Trigonal LiCo2Al3O8 from first principles

The starting structure is that of LiCr3Fe2O8 (R3m), with Fe replaced by Co, and Cr replaced by Al.

Method
VASP relaxed the atoms and the lattice in PBE+U, with PBE PAW potentials (Li_sv, O, Al, Co), a 520 eV cutoff, Gaussian smearing of 0.05 eV, U = 3.32 eV on Co d and 5×5×5 k-points along the computed cell's own vectors. r2SCAN was run once at that geometry, with no U, from the same starting spins. The spins are collinear and spin–orbit coupling is left out, so no moment has an orbital part. An atom's moment is the part within a sphere round it, so the atoms' moments needn't add up to the cell's. In a test, such moments on V to Ni lay typically 0.2 to 0.4 μB from measured ordered moments. In a test, a search of spin orders like the one below ended with antiparallel spins for three in four known antiferromagnets, and with parallel ones for seven in eight ferromagnets.

Computing times, on virtual CPUs of a shared Intel Xeon server
Method | k-points | Work | Runs | Total CPU time
PBE+U (VASP) | 5×5×5 | 1 cell of 14 atoms, relaxed | 34 | 12 h
r2SCAN (VASP) | 5×5×5 | 1 cell of 14 atoms, fixed geometry | 1 | 25 min
A total includes any relaxation, mostly from another method's geometry, and further runs for band edges, spin states, other properties or references, whose cells and meshes can differ.

The PBE+U formation energy is against the pure elements, each relaxed by the same method but with no U on Co. It includes the fitted corrections of Wang et al. (2021) that the Materials Project uses: −0.687 eV for each O and −1.638 eV for each Co. In a test on known compounds, such values lay typically 0.05 eV per atom from measured enthalpies, and over 0.18 in one case of ten. It doesn't show whether the crystal is stable against other compounds.

Results
Net spin moment of the 14-atom cell: PBE+U gives 2.00 μB, r2SCAN gives 3.40 μB
Formation energy: PBE+U gives −2.568 eV/atom
Volume: PBE+U gives 9.54 Å³ per atom

In PBE+U the state given has antiparallel spins that don't cancel, and a gap at the computed k-points. Its spins started with sizes of 0.6 μB on Co. The crystal was first relaxed from a start with parallel spins, and two other patterns of signs were then tried at that geometry. The lower lay 20 meV per atom of Co below the first state, so it was relaxed in its turn and is the one given. The first had parallel spins, with a net moment of 4.00 μB for this cell. An order that wasn't tried may lie lower. The relaxation kept the symmetry of the atoms and their starting spins. Any distortions of under 0.02 Å were then averaged out. r2SCAN reached another spin state than PBE+U did.

Structure
The crystal is trigonal, R3m (No. 160, hexagonal axes), with a = 5.740 Å, c = 14.037 Å. These and the sites are of the conventional cell, and the computed one has 14 atoms.

Element | Site | Position | Spin moment in PBE+U (μB) | Spin moment in r2SCAN (μB)
Li | 3a | 0, 0, 0.2557 | 0.00 | 0.00
O | 9b | 0.1851, 0.3702, 0.2053 | 0.02 | 0.00
O | 3a | 0, 0, 0.3898 | −0.02 | −0.02
O | 3a | 0, 0, 0.8582 | 0.04 | 0.12
O | 9b | 0.3693, 0.1846, 0.0456 | 0.05 | 0.10
Al | 9b | 0.0053, 0.5027, 0.1248 | 0.00 | 0.00
Co | 3a | 0, 0, 0.9965 | 2.69 | 2.86
Co | 3a | 0, 0, 0.6225 | −1.02 | −0.01